Relaxed structures: NbNi7

In NbNi7, one Ni atom in 21 (site 3 of 3) was replaced by Al, Cu or Au. All runs used one cell of 24 atoms, in which the atoms and the lattice relaxed.

Al substituting for Ni (site 3 of 3) in NbNi7 (P-6m2), 1 in 21, relaxed in r2SCAN:
24
Lattice="-5.0502 -0.0065 4.122 2.5194 -4.3769 4.122 2.529 4.3804 4.1198" pbc="T T T"
Nb 0.062 -0.051 3.993
Ni -1.266 -2.191 4.122
Ni 1.283 -2.192 4.129
Nb -5.045 -0.01 4.122
Ni -2.492 -0.039 4.114
Ni -1.227 2.154 4.107
Ni 1.252 2.181 4.112
Ni 2.512 2.832 6.146
Ni -1.198 -3.594 6.218
Ni 1.197 -3.597 6.168
Ni -2.547 -1.469 6.193
Ni -0.031 -1.449 6.19
Ni 2.496 -1.443 6.182
Ni 1.238 0.748 6.174
Ni -3.781 0.767 6.151
Al -1.38 0.795 6.182
Ni 3.712 0.758 6.196
Ni -2.556 2.888 6.213
Ni -0.003 2.937 6.171
Ni 2.538 -0.018 8.235
Ni -1.214 2.174 8.25
Ni -1.264 -2.178 8.252
Ni -2.481 -0.017 8.257
Nb 0.074 -0.031 8.37

Al substituting for Ni (site 3 of 3) in NbNi7 (P-6m2), 1 in 21, relaxed in PBEsol:
24
Lattice="-5.0361 -0.0049 4.11 2.5138 -4.3639 4.11 2.5206 4.3658 4.1079" pbc="T T T"
Nb 0.058 -0.048 3.987
Ni -1.263 -2.184 4.11
Ni 1.279 -2.185 4.116
Nb -5.033 -0.007 4.11
Ni -2.488 -0.037 4.1
Ni -1.225 2.152 4.094
Ni 1.249 2.173 4.1
Ni -3.772 0.762 6.134
Ni 2.506 2.827 6.13
Ni -1.196 -3.587 6.198
Ni 1.199 -3.588 6.15
Ni -2.537 -1.467 6.175
Ni -0.027 -1.446 6.171
Ni 2.493 -1.441 6.164
Ni 1.237 0.743 6.157
Al -1.376 0.793 6.164
Ni 3.705 0.753 6.177
Ni -2.548 2.883 6.194
Ni 0 2.928 6.153
Ni -1.259 -2.171 8.228
Ni -2.478 -0.018 8.234
Ni 2.53 -0.018 8.212
Ni -1.214 2.17 8.228
Nb 0.069 -0.029 8.341

Al substituting for Ni (site 3 of 3) in NbNi7 (P-6m2), 1 in 21, relaxed in HSE06:
24
Lattice="-5.0378 -0.0126 4.1257 2.508 -4.3692 4.1257 2.5269 4.3768 4.1221" pbc="T T T"
Nb 0.074 -0.06 3.979
Ni -1.26 -2.194 4.126
Ni 1.28 -2.188 4.137
Nb -5.032 -0.016 4.126
Ni -2.475 -0.044 4.121
Ni -1.221 2.136 4.11
Ni 1.255 2.176 4.109
Ni 2.505 2.843 6.145
Ni -1.212 -3.596 6.228
Ni 1.201 -3.605 6.172
Ni -2.543 -1.455 6.201
Ni -0.044 -1.423 6.198
Ni 2.476 -1.433 6.187
Ni 1.207 0.745 6.175
Ni -3.781 0.755 6.152
Al -1.388 0.798 6.187
Ni 3.719 0.757 6.201
Ni -2.547 2.892 6.221
Ni -0.014 2.925 6.173
Ni 2.532 -0.02 8.237
Ni -1.26 -2.179 8.264
Ni -2.463 -0.016 8.263
Ni -1.203 2.16 8.253
Nb 0.086 -0.039 8.395

Cu substituting for Ni (site 3 of 3) in NbNi7 (P-6m2), 1 in 21, relaxed in r2SCAN:
24
Lattice="-5.0456 -0.0043 4.0934 2.5191 -4.3718 4.0934 2.5267 4.3763 4.0936" pbc="T T T"
Nb 0.022 -0.015 4.04
Ni -1.273 -2.182 4.093
Ni 1.274 -2.178 4.096
Nb -5.042 -0.006 4.093
Ni -2.511 -0.027 4.083
Ni -1.237 2.184 4.081
Ni 1.252 2.19 4.091
Ni 1.208 -3.608 6.132
Ni -2.536 -1.468 6.145
Ni -0.011 -1.487 6.142
Ni 2.515 -1.452 6.14
Ni -3.751 0.754 6.131
Cu -1.327 0.766 6.14
Ni 1.283 0.754 6.139
Ni 3.728 0.758 6.149
Ni -2.529 2.872 6.15
Ni 0.004 2.931 6.136
Ni 2.518 2.852 6.13
Ni -1.211 -3.606 6.15
Ni -1.271 -2.179 8.19
Ni -2.51 -0.021 8.2
Nb 0.024 -0.012 8.24
Ni 2.524 -0.014 8.184
Ni -1.232 2.188 8.197

Cu substituting for Ni (site 3 of 3) in NbNi7 (P-6m2), 1 in 21, relaxed in PBEsol:
24
Lattice="-5.0308 -0.0036 4.0813 2.5122 -4.3586 4.0813 2.5186 4.3623 4.0814" pbc="T T T"
Nb 0.02 -0.013 4.032
Ni -1.269 -2.175 4.081
Ni 1.27 -2.172 4.084
Nb -5.028 -0.005 4.081
Ni -2.505 -0.025 4.072
Ni -1.235 2.179 4.069
Ni 1.249 2.183 4.079
Ni -1.209 -3.598 6.131
Ni 1.208 -3.599 6.114
Ni -2.527 -1.464 6.126
Ni -0.01 -1.482 6.123
Ni 2.509 -1.448 6.122
Ni 1.278 0.75 6.121
Ni -3.742 0.75 6.113
Cu -1.32 0.762 6.122
Ni 3.721 0.754 6.13
Ni 2.511 2.846 6.113
Ni -2.521 2.865 6.131
Ni 0.005 2.92 6.118
Ni -1.266 -2.173 8.165
Ni -2.504 -0.02 8.175
Nb 0.021 -0.01 8.212
Ni 2.516 -0.013 8.16
Ni -1.23 2.182 8.172

Cu substituting for Ni (site 3 of 3) in NbNi7 (P-6m2), 1 in 21, relaxed in HSE06:
24
Lattice="-5.0409 -0.0083 4.0903 2.5133 -4.3697 4.0903 2.5274 4.3775 4.0901" pbc="T T T"
Nb 0.031 -0.02 4.019
Ni -1.273 -2.183 4.09
Ni 1.272 -2.177 4.096
Nb -5.036 -0.011 4.09
Ni -2.503 -0.032 4.077
Ni -1.231 2.179 4.073
Ni 1.253 2.19 4.086
Ni -1.223 -3.611 6.148
Ni 1.216 -3.613 6.124
Ni -2.539 -1.468 6.142
Ni -0.017 -1.467 6.138
Ni 2.509 -1.449 6.135
Ni -3.763 0.742 6.123
Ni 1.262 0.748 6.133
Cu -1.329 0.767 6.135
Ni 3.737 0.753 6.147
Ni -2.524 2.887 6.147
Ni 0.002 2.932 6.129
Ni 2.515 2.864 6.122
Ni -1.27 -2.181 8.185
Ni -2.503 -0.024 8.198
Ni 2.521 -0.013 8.175
Ni -1.224 2.184 8.193
Nb 0.033 -0.017 8.252

Au substituting for Ni (site 3 of 3) in NbNi7 (P-6m2), 1 in 21, relaxed in r2SCAN:
24
Lattice="-5.0792 -0.0033 4.1349 2.5367 -4.4004 4.1349 2.5427 4.404 4.1351" pbc="T T T"
Ni 1.247 0.772 2.044
Nb 0.054 -0.041 4.037
Ni -1.288 -2.192 4.135
Ni 1.281 -2.207 4.145
Nb -5.074 -0.006 4.135
Ni -2.555 -0.033 4.075
Ni 1.249 2.199 4.144
Ni 2.528 -0.035 4.204
Ni -1.215 -3.619 6.211
Ni 1.224 -3.636 6.187
Ni -2.586 -1.526 6.219
Ni 0.013 -1.533 6.191
Ni 2.534 -1.463 6.202
Au -1.324 0.765 6.202
Ni 1.334 0.755 6.214
Ni 3.761 0.758 6.218
Ni 2.527 2.862 6.194
Ni 0.029 3.003 6.186
Ni 1.294 -2.171 8.201
Ni -1.28 -2.181 8.261
Ni 2.552 -0.006 8.26
Ni -1.249 2.229 8.33
Nb 0.063 -0.026 8.368
Ni -0.045 -1.466 10.361

Au substituting for Ni (site 3 of 3) in NbNi7 (P-6m2), 1 in 21, relaxed in PBEsol:
24
Lattice="-5.0632 -0.003 4.1205 2.529 -4.3864 4.1205 2.5342 4.3894 4.1206" pbc="T T T"
Ni 1.245 0.767 2.038
Nb 0.05 -0.039 4.029
Ni -1.282 -2.186 4.121
Ni 1.277 -2.199 4.13
Nb -5.06 -0.005 4.121
Ni -2.547 -0.031 4.065
Ni 1.247 2.192 4.128
Ni 2.52 -0.034 4.185
Ni -1.214 -3.611 6.19
Ni 1.222 -3.626 6.167
Ni -2.574 -1.518 6.197
Ni 0.012 -1.525 6.171
Ni 2.526 -1.459 6.181
Au -1.317 0.76 6.181
Ni 1.327 0.752 6.191
Ni 3.751 0.755 6.195
Ni 2.52 2.857 6.172
Ni 0.028 2.989 6.165
Ni -1.275 -2.176 8.234
Ni 1.289 -2.166 8.177
Ni 2.543 -0.006 8.232
Nb 0.059 -0.023 8.333
Ni -1.246 2.221 8.297
Ni -0.042 -1.461 10.324

Au substituting for Ni (site 3 of 3) in NbNi7 (P-6m2), 1 in 21, relaxed in HSE06:
24
Lattice="-5.0781 -0.0007 4.1272 2.5384 -4.3982 4.1272 2.5388 4.3973 4.1261" pbc="T T T"
Ni 1.239 0.76 2.039
Nb 0.064 -0.049 4.022
Ni -1.293 -2.186 4.127
Ni 1.282 -2.208 4.137
Nb -5.072 -0.004 4.127
Ni -2.559 -0.028 4.07
Ni 1.242 2.195 4.135
Ni 2.52 -0.035 4.192
Ni -1.224 -3.623 6.197
Ni 1.24 -3.642 6.177
Ni -2.582 -1.522 6.206
Ni 0.015 -1.517 6.175
Ni 2.533 -1.463 6.19
Ni 1.32 0.744 6.206
Ni 3.774 0.746 6.203
Au -1.322 0.762 6.19
Ni 2.525 2.87 6.183
Ni 0.026 2.995 6.174
Ni -1.28 -2.175 8.246
Ni 1.289 -2.166 8.188
Ni 2.553 -0.008 8.243
Ni -1.256 2.229 8.311
Nb 0.074 -0.032 8.358
Ni -0.04 -1.455 10.342
